Trigonal PdNi2 from first principles

The starting structure is that of Ni (Fm-3m), with 1/3 of the Ni replaced by Pd in one ordered arrangement.

We optimised the atoms and lattice with plane-wave PBE, keeping the symmetry. We then ran r2SCAN on the result. For comparison we relaxed it with the machine-learned potential PET-OMat-S.

Computing times, on virtual CPUs of a shared Intel Xeon (Granite Rapids) server
Method | k-points | One run
PBE | 17×17×6 | 65 s on 2 CPUs
r2SCAN | 17×17×6 | 46 s on 2 CPUs
PET-OMat-S | n/a | under 1 s on 1 CPU
One run is the wall time to compute the 3-atom cell from scratch, at fixed geometry with those k-points, plus any analysis of its bands, orbitals and charges, which differs between methods.

The density of states is a broadened average over interpolated bands, and can be 20% or more from the value at the Fermi level itself. The Fermi velocity is from interpolated bands, which at times puts it 10 to 20% too low. Bulk PdNi2 was computed with parallel spins. At its relaxed geometry under PBE, the lower of two antiparallel starts ends about 15 meV per magnetic atom higher, and no other order was tried.

data_PdNi2
_symmetry_space_group_name_H-M 'P-3m1'
_symmetry_Int_Tables_number 164
_cell_length_a 2.641
_cell_length_b 2.641
_cell_length_c 6.261
_cell_angle_alpha 90
_cell_angle_beta 90
_cell_angle_gamma 120
loop_
_atom_site_label
_atom_site_fract_x
_atom_site_fract_y
_atom_site_fract_z
Ni1 0.6667 0.3333 0.1531
Pd1 0 0 0.5

Formation energy (eV/atom): PBE gives 0.069, PET-OMat-S gives 0.061
Spin moment per atom (μB): PBE gives 0.56, r2SCAN gives 0.64
Volume per atom (Å³): PBE gives 12.61, PET-OMat-S gives 12.49
Bulk modulus (GPa): PET-OMat-S gives 187
Density of states at E_F (states/eV per atom): PBE gives 1.67, r2SCAN gives 1.20
Highest phonon at Γ (cm⁻¹): PBE gives 257, PET-OMat-S gives 265
Mean Fermi velocity (10⁵ m/s): PBE gives 2.5, r2SCAN gives 3.1

It has no band gap in PBE, and the states at the Fermi level are mainly Ni d.

At 0 K, PBE finds no imaginary vibration at the zone centre. In PBE it is unstable against its elements.